Relaxed structures: C10H4F2O2S

In C10H4F2O2S, every S atom was replaced by Se or Te. Each began in the structure of C10H4F2O2S, and the atoms and the lattice relaxed within its symmetry.

C10H4F2O2S (Pnma), relaxed in optPBE-vdW (VASP):
{"group": "Pnma", "cell": {"a": 20.096, "b": 11.548, "c": 3.711}, "sites": [["C", "8d", 0.0105, 0.1893, 0.3031], ["C", "8d", 0.0662, 0.1314, 0.1756], ["C", "8d", 0.1223, 0.1892, 0.0437], ["C", "8d", 0.2098, 0.6413, 0.2151], ["C", "8d", 0.2306, 0.1884, 0.818], ["F", "8d", 0.0678, 0.0122, 0.1736], ["H", "8d", 0.032, 0.6402, 0.599], ["H", "8d", 0.1962, 0.5509, 0.1899], ["O", "8d", 0.1748, 0.1236, 0.9139], ["S", "4c", 0.1538, 0.75, 0.1163]]}

C10H4F2O2Se (Pnma), relaxed in optPBE-vdW (VASP):
{"group": "Pnma", "cell": {"a": 20.355, "b": 11.462, "c": 3.817}, "sites": [["C", "8d", 0.0127, 0.1888, 0.3108], ["C", "8d", 0.0667, 0.1304, 0.1746], ["C", "8d", 0.1211, 0.1888, 0.0349], ["C", "8d", 0.215, 0.6358, 0.2031], ["C", "8d", 0.2276, 0.1875, 0.8019], ["F", "8d", 0.0681, 0.0103, 0.1713], ["H", "8d", 0.0284, 0.6393, 0.5842], ["H", "8d", 0.2039, 0.5436, 0.1837], ["O", "8d", 0.1719, 0.1234, 0.8961], ["Se", "4c", 0.1519, 0.75, 0.0906]]}

C10H4F2O2Te (Pnma), relaxed in HSE06+D3 (VASP) (doubtful: two programs disagree under rVV10):
{"group": "Pnma", "cell": {"a": 20.311, "b": 11.267, "c": 4.156}, "sites": [["C", "8d", 0.0166, 0.1883, 0.3367], ["C", "8d", 0.0669, 0.129, 0.1837], ["C", "8d", 0.1177, 0.1883, 0.0293], ["C", "8d", 0.219, 0.1864, 0.7691], ["C", "8d", 0.2269, 0.6304, 0.1582], ["F", "8d", 0.0679, 0.0093, 0.1794], ["H", "8d", 0.0217, 0.6385, 0.5438], ["H", "8d", 0.2199, 0.5357, 0.1474], ["O", "8d", 0.1651, 0.1238, 0.8783], ["Te", "4c", 0.1573, 0.75, 0.015]]}
